Relaxed structures: HfO2

In HfO2, a fraction x of the Hf atoms was replaced by Zr. Every composition used one cell of 12 atoms with 4 of these sites, and the atoms and the lattice relaxed.

HfZrO4 (I41/a), relaxed in r2SCAN (VASP):
{"group": "I4_1/a", "origin": 2, "cell": {"a": 5.066, "c": 10.403}, "sites": [["Hf", "4a", 0, 0.25, 0.125], ["O", "16f", 0.2453, 0.0011, 0.2235], ["Zr", "4b", 0, 0.25, 0.625]]}
